Crystal record: MgY2Al7 (P-4m2)

This crystal was built from MgLa2Al7 (P-4m2) by replacing La by Y.

How was it computed?
Structure relaxed by r2SCAN in a DFT program. Relaxed separately: PBEsol and the machine-learned potential PET-OMat-S.

Computing times, on virtual CPUs of a shared Intel Xeon server
Method | k-points | One run
r2SCAN | 7×7×3 | 59 s on 1 CPU
PBEsol | 7×7×3 | 34 s on 1 CPU
r2SCAN+D3(BJ)-ATM | 7×7×3 | 34 s on 1 CPU
HSE06 | 7×7×3 | 2.4 min on 2 CPUs
HISS | 7×7×3 | 2.7 min on 2 CPUs
PET-OMat-S | n/a | under 1 s on 1 CPU
One run is the wall time to compute the 10-atom cell from scratch, at fixed geometry with those k-points, plus any analysis of its bands, orbitals and charges, which differs between methods.

The resistivity is only the part that phonons cause in a perfect, ordered crystal, by the Boltzmann equation with harmonic phonons and no thermal expansion. In tests, half of 74 compounds measured 1.1 to 2 times r2SCAN's value, or 1.2 to 2.1 times PBEsol's, in part from their defects. A quarter measured more, carbides often several times as much, and a few about a third less than was computed. The mean over directions is the inverse of the mean conductivity, and is near a polycrystal's value.

Where are the atoms?
The crystal is tetragonal (P-4m2). Its primitive cell in POSCAR format:
MgY2Al7
1.0
4.1954 0 0
0 4.1954 0
0 0 11.5725
Mg Al Y
1 7 2
Direct
0 0 0
0.5 0.5 0
0.5 0.5 0.5
0 0 0.5
0 0.5 0.6384
0.5 0 0.3616
0 0.5 0.8526
0.5 0 0.1474
0 0.5 0.2636
0.5 0 0.7364

What does the calculation predict?
Method | Formation energy (eV/atom) | Volume per atom (Å³) | Resistivity from phonons at 300 K (mean over directions), in μΩ cm | Bulk modulus (GPa)
r2SCAN | −0.273 | 20.37 | 38.8 | n/a
PBEsol | −0.235 | 20.09 | 38.8 | 72
PET-OMat-S | −0.249 | 20.57 | n/a | 63

It has no band gap in r2SCAN, and the states at the Fermi level are mainly Al p and Y d. It has none in HSE06 or HISS either.

What is known of its stability?
At 0 K, r2SCAN finds no imaginary vibration in a supercell of 180 atoms.